Relaxed structures: Hg3Se2Te

In Hg3Se2Te, one Te atom in 6 was replaced by Cl, As or Sb. All runs used one cell of 36 atoms, in which the atoms and the lattice relaxed.

Hg3Se2Te (Cc), relaxed in PBEsol:
{"group": "Cc", "cell": {"a": 7.649, "b": 13.317, "c": 7.64, "beta": 109.11}, "sites": [["Hg", "4a", 0.0145, 0.2426, 0.5022], ["Hg", "4a", 0.0177, 0.4076, 0.0186], ["Hg", "4a", 0.4994, 0.4177, 0.499], ["Se", "4a", 0.3843, 0.2543, 0.6319], ["Se", "4a", 0.3852, 0.4175, 0.1301], ["Te", "4a", 0.3866, 0.0847, 0.1315]]}

Cl substituting for Te in Hg3Se2Te (Cc), 1 in 6, relaxed in r2SCAN:
36
Lattice="-1.2799 -6.7505 -7.2711 -1.2857 6.7479 -7.2677 10.2775 -0.0063 -7.3138" pbc="T T T"
Hg 6.367 -1.147 -18.219
Se 5.238 1.101 -17.273
Hg 8.688 -5.644 -14.627
Hg 5.127 1.101 -14.599
Hg 5.253 -3.241 -14.512
Hg 1.529 -1.535 -14.466
Se 7.822 -3.368 -13.636
Te 7.787 1.142 -13.601
Cl 0.131 1.216 -13.574
Se 7.798 5.577 -13.641
Se 3.941 -1.094 -13.535
Se 3.92 3.276 -13.539
Hg 0.14 -3.491 -10.859
Hg 7.762 -3.477 -10.94
Hg 3.984 -5.487 -10.832
Hg 3.843 -1.165 -10.814
Hg 7.811 1.265 -10.768
Hg 3.929 3.352 -10.82
Hg 0.134 1.244 -10.743
Te -1.189 -1.133 -10.085
Se -1.22 3.409 -10.057
Te 6.538 -1.143 -9.972
Se 2.671 1.121 -10.002
Se 2.644 -3.38 -9.89
Se 6.487 3.426 -9.945
Te 2.625 5.682 -9.931
Hg -1.244 3.427 -7.384
Hg -1.217 -1.165 -7.284
Hg 2.542 1.103 -7.304
Hg 2.75 -3.165 -7.221
Hg 6.478 -1.287 -7.157
Te 5.226 1.142 -6.361
Se 1.328 -1.123 -6.339
Se 1.29 3.288 -6.305
Hg 1.25 -1.102 -3.645
Se 0.108 1.12 -2.663

Cl substituting for Te in Hg3Se2Te (Cc), 1 in 6, relaxed in PBEsol:
36
Lattice="-1.2733 -6.6813 -7.2082 -1.2751 6.6792 -7.206 10.1984 -0.0026 -7.2493" pbc="T T T"
Hg 6.323 -1.121 -18.055
Se 5.187 1.096 -17.12
Hg 8.601 -5.583 -14.509
Hg 5.086 1.093 -14.464
Hg 5.2 -3.209 -14.395
Hg 1.49 -1.443 -14.344
Se 7.745 -3.329 -13.508
Te 7.724 1.133 -13.484
Cl 0.163 1.168 -13.458
Se 7.734 5.518 -13.517
Se 3.907 -1.079 -13.42
Se 3.889 3.25 -13.425
Hg 0.126 -3.443 -10.773
Hg 7.715 -3.437 -10.832
Hg 3.946 -5.434 -10.74
Hg 3.81 -1.147 -10.731
Hg 0.13 1.224 -10.676
Hg 7.75 1.246 -10.68
Hg 3.911 3.307 -10.735
Te -1.19 -1.118 -9.975
Se -1.21 3.369 -9.957
Te 6.479 -1.128 -9.886
Se 2.645 1.111 -9.916
Se 6.439 3.393 -9.863
Te 2.606 5.62 -9.863
Se 2.614 -3.342 -9.816
Hg -1.205 3.391 -7.296
Hg 2.72 -3.16 -7.17
Hg -1.194 -1.162 -7.189
Hg 2.52 1.098 -7.245
Hg 6.434 -1.265 -7.095
Se 1.326 -1.114 -6.28
Te 5.18 1.131 -6.31
Se 1.295 3.272 -6.251
Hg 1.239 -1.097 -3.611
Se 0.104 1.109 -2.646

As substituting for Te in Hg3Se2Te (Cc), 1 in 6, relaxed in r2SCAN:
36
Lattice="-1.2985 -6.676 -7.2715 -1.3035 6.6772 -7.2717 10.1908 -0.0037 -7.2748" pbc="T T T"
Hg 6.366 -1.101 -18.212
Se 5.115 1.092 -17.229
Hg 5.17 -3.232 -14.523
Hg 5.054 1.097 -14.54
Hg 1.166 -1.031 -14.315
Se 7.694 -3.433 -13.6
Se 3.812 -1.102 -13.613
As 0.031 1.144 -13.563
Te 7.698 1.138 -13.571
Se 3.803 3.275 -13.592
Se 7.694 5.607 -13.613
Hg 0.026 1.271 -11.01
Hg 7.759 -3.461 -10.916
Hg 0.055 -3.434 -10.907
Hg 3.78 -1.08 -10.947
Hg 3.897 3.216 -10.919
Hg 3.852 -5.462 -10.75
Hg 7.705 1.22 -10.752
Se 2.549 1.1 -9.975
Se 2.576 -3.272 -9.934
Te 6.419 -1.157 -9.945
Te -1.204 -1.1 -9.939
Se -1.239 3.395 -9.938
Se 6.408 3.401 -9.944
Te 2.596 5.518 -9.896
Hg 2.512 1.085 -7.308
Hg -1.054 -5.58 -7.238
Hg 2.498 -3.444 -7.232
Hg -1.178 3.461 -7.242
Hg -1.207 -1.241 -7.114
Hg 6.439 -1.24 -7.128
Se 1.346 -1.134 -6.333
Te 5.152 1.134 -6.303
Se 1.339 3.301 -6.32
Hg 1.28 -1.088 -3.664
Se 0.06 1.099 -2.664

As substituting for Te in Hg3Se2Te (Cc), 1 in 6, relaxed in PBEsol:
36
Lattice="-1.2905 -6.6208 -7.2077 -1.2946 6.6213 -7.2074 10.0984 -0.0033 -7.2059" pbc="T T T"
Hg 6.289 -1.091 -18.042
Se 5.065 1.087 -17.071
Hg 5.119 -3.21 -14.394
Hg 4.998 1.085 -14.404
Hg 1.165 -1.026 -14.204
Se 7.62 -3.401 -13.474
Se 3.772 -1.096 -13.488
Te 7.624 1.125 -13.453
Se 3.766 3.25 -13.469
Se 7.624 5.557 -13.486
As 0.025 1.133 -13.446
Hg 0.032 1.242 -10.902
Hg 0.054 -3.406 -10.81
Hg 7.685 -3.422 -10.814
Hg 3.736 -1.079 -10.842
Hg 3.857 3.194 -10.817
Hg 3.821 -5.415 -10.661
Hg 7.642 1.211 -10.661
Te -1.202 -1.093 -9.856
Te 6.357 -1.141 -9.858
Se 2.526 1.091 -9.881
Se -1.229 3.357 -9.856
Se 6.347 3.369 -9.853
Se 2.547 -3.25 -9.84
Te 2.567 5.477 -9.814
Hg -1.069 -5.534 -7.166
Hg 2.486 -3.402 -7.157
Hg 2.48 1.083 -7.233
Hg -1.172 3.425 -7.186
Hg -1.196 -1.228 -7.06
Hg 6.386 -1.227 -7.068
Se 1.331 -1.123 -6.273
Se 1.323 3.282 -6.263
Te 5.104 1.122 -6.248
Hg 1.256 -1.08 -3.624
Se 0.061 1.092 -2.635

Sb substituting for Te in Hg3Se2Te (Cc), 1 in 6, relaxed in r2SCAN:
36
Lattice="-1.3052 -6.7038 -7.3006 -1.3096 6.7046 -7.3006 10.2258 -0.0034 -7.3009" pbc="T T T"
Hg 6.388 -1.106 -18.256
Se 5.127 1.099 -17.305
Hg 5.188 -3.25 -14.592
Hg 5.074 1.11 -14.62
Hg 1.227 -1.17 -14.415
Se 3.852 -1.107 -13.681
Se 3.835 3.292 -13.657
Se 7.699 -3.439 -13.629
Sb 0.026 1.138 -13.624
Te 7.714 1.135 -13.636
Se 7.7 5.619 -13.639
Hg 3.808 -1.069 -11.013
Hg 3.911 3.224 -10.98
Hg 7.783 -3.47 -10.935
Hg 0.053 -3.439 -10.939
Hg 0.037 1.287 -10.923
Hg 3.863 -5.479 -10.793
Hg 7.695 1.227 -10.821
Se 2.593 -3.266 -10.016
Te 6.439 -1.156 -9.979
Se 2.591 1.105 -9.987
Se 6.424 3.414 -9.985
Te 2.613 5.534 -9.97
Te -1.217 -1.119 -9.947
Se -1.259 3.429 -9.936
Hg -1.194 -5.605 -7.336
Hg 2.555 -3.346 -7.312
Hg 2.55 1.079 -7.318
Hg 6.464 -1.24 -7.158
Hg -1.197 3.48 -7.237
Hg -1.216 -1.26 -7.121
Se 1.34 -1.112 -6.342
Te 5.187 1.141 -6.323
Se 1.329 3.27 -6.334
Hg 1.281 -1.098 -3.658
Se 0.03 1.109 -2.722

Sb substituting for Te in Hg3Se2Te (Cc), 1 in 6, relaxed in PBEsol:
36
Lattice="-1.2971 -6.6478 -7.2353 -1.3006 6.6481 -7.235 10.1331 -0.0028 -7.2309" pbc="T T T"
Hg 6.309 -1.095 -18.086
Se 5.078 1.093 -17.142
Hg 5.137 -3.228 -14.458
Hg 5.018 1.096 -14.478
Hg 1.226 -1.163 -14.301
Se 3.812 -1.101 -13.552
Se 7.626 -3.406 -13.502
Sb 0.02 1.128 -13.504
Te 7.641 1.124 -13.514
Se 3.798 3.266 -13.532
Se 7.628 5.569 -13.512
Hg 3.763 -1.069 -10.903
Hg 3.872 3.203 -10.875
Hg 0.052 -3.41 -10.84
Hg 7.708 -3.432 -10.832
Hg 0.043 1.257 -10.813
Hg 3.835 -5.432 -10.701
Hg 7.637 1.218 -10.725
Se 2.566 -3.246 -9.917
Te -1.216 -1.111 -9.864
Te 6.379 -1.14 -9.891
Se 2.568 1.096 -9.893
Se -1.248 3.39 -9.856
Se 6.364 3.382 -9.892
Te 2.583 5.493 -9.885
Hg -1.208 -5.558 -7.259
Hg 2.544 -3.305 -7.235
Hg 2.513 1.078 -7.244
Hg -1.19 3.445 -7.185
Hg -1.206 -1.246 -7.067
Hg 6.408 -1.227 -7.097
Se 1.324 -1.102 -6.283
Te 5.136 1.128 -6.267
Se 1.313 3.253 -6.277
Hg 1.258 -1.09 -3.621
Se 0.033 1.101 -2.689
